Relaxed structures: Mn2Co4GaSi

One point defect at a time was put into Mn2Co4GaSi: Mn-on-Si antisite; Mn vacancy. The perfect cell has 32 atoms. Its lattice was held, and the atoms relaxed.

A neutral Mn-on-Si antisite in Mn2Co4GaSi (R-3m), 32-atom cell, spin-polarized, relaxed in PBEsol:
{"group": "R-3m", "cell": {"a": 7.911, "c": 19.385}, "sites": [["Co", "6c", 0, 0, 0.1231], ["Co", "6c", 0, 0, 0.3725], ["Co", "18h", 0.0001, 0.5, 0.8782], ["Co", "18h", 0.0024, 0.5012, 0.3726], ["Ga", "3b", 0, 0, 0.5], ["Ga", "9d", 0, 0.5, 0.5], ["Mn", "3a", 0, 0, 0], ["Mn", "6c", 0, 0, 0.2494], ["Mn", "18h", 0.0002, 0.5001, 0.7507], ["Si", "9e", 0, 0.5, 0]]}

A neutral Mn vacancy in Mn2Co4GaSi (R-3m), 32-atom cell, spin-polarized, relaxed in PBEsol:
{"group": "R3m", "cell": {"a": 7.911, "c": 19.385}, "sites": [["Co", "3a", 0, 0, 0.1226], ["Co", "3a", 0, 0, 0.3722], ["Co", "3a", 0, 0, 0.629], ["Co", "3a", 0, 0, 0.8806], ["Co", "9b", 0.0011, 0.5006, 0.8782], ["Co", "9b", 0.1668, 0.3337, 0.4546], ["Co", "9b", 0.1671, 0.3341, 0.9609], ["Co", "9b", 0.1676, 0.3352, 0.7052], ["Ga", "3a", 0, 0, 0.5002], ["Ga", "9b", 0.0048, 0.5024, 0.4989], ["Mn", "3a", 0, 0, 0.2494], ["Mn", "9b", 0, 0.5, 0.7508], ["Mn", "9b", 0.0006, 0.5003, 0.249], ["Si", "3a", 0, 0, 0.0006], ["Si", "9b", 0.1683, 0.3366, 0.334]]}
